Relaxed structures: In2GaN3

Biaxial strain was applied to In2GaN3 in the (0001) plane. Positive strain is tensile. Indices refer to the conventional cell of the ordered crystal (P-3m1). On the cubic axes of the simpler crystal in which Ga and In aren't told apart, (0001) is of the type {111}. The atoms and the rest of the lattice relaxed, so that the only stress is the imposed one.

In2GaN3 (P-3m1), relaxed in PBE+D3 (VASP):
{"group": "P-3m1", "cell": {"a": 3.207, "c": 7.888}, "sites": [["Ga", "1a", 0, 0, 0], ["In", "2d", "1/3", "2/3", 0.6742], ["N", "1b", 0, 0, 0.5], ["N", "2d", "1/3", "2/3", 0.1481]]}

In2GaN3 (P-3m1), +3% biaxial strain in the (0001) plane, relaxed in PBEsol (Quantum ESPRESSO):
{"group": "P-3m1", "cell": {"a": 3.28, "c": 7.713}, "sites": [["Ga", "1a", 0, 0, 0], ["In", "2d", "1/3", "2/3", 0.6738], ["N", "1b", 0, 0, 0.5], ["N", "2d", "1/3", "2/3", 0.1493]]}

In2GaN3 (P-3m1), +3% biaxial strain in the (0001) plane, relaxed in PBE+D3 (VASP):
{"group": "P-3m1", "cell": {"a": 3.304, "c": 7.779}, "sites": [["Ga", "1a", 0, 0, 0], ["In", "2d", "1/3", "2/3", 0.674], ["N", "1b", 0, 0, 0.5], ["N", "2d", "1/3", "2/3", 0.1489]]}

In2GaN3 (P-3m1), +3% biaxial strain in the (0001) plane, relaxed in r2SCAN (VASP):
{"group": "P-3m1", "cell": {"a": 3.292, "c": 7.749}, "sites": [["Ga", "1a", 0, 0, 0], ["In", "2d", "1/3", "2/3", 0.674], ["N", "1b", 0, 0, 0.5], ["N", "2d", "1/3", "2/3", 0.1491]]}

In2GaN3 (P-3m1), +3% biaxial strain in the (0001) plane, other dimensions held, relaxed in PBEsol (Quantum ESPRESSO):
{"group": "P-3m1", "cell": {"a": 3.28, "c": 7.828}, "sites": [["Ga", "1a", 0, 0, 0], ["In", "2d", "1/3", "2/3", 0.6737], ["N", "1b", 0, 0, 0.5], ["N", "2d", "1/3", "2/3", 0.1493]]}
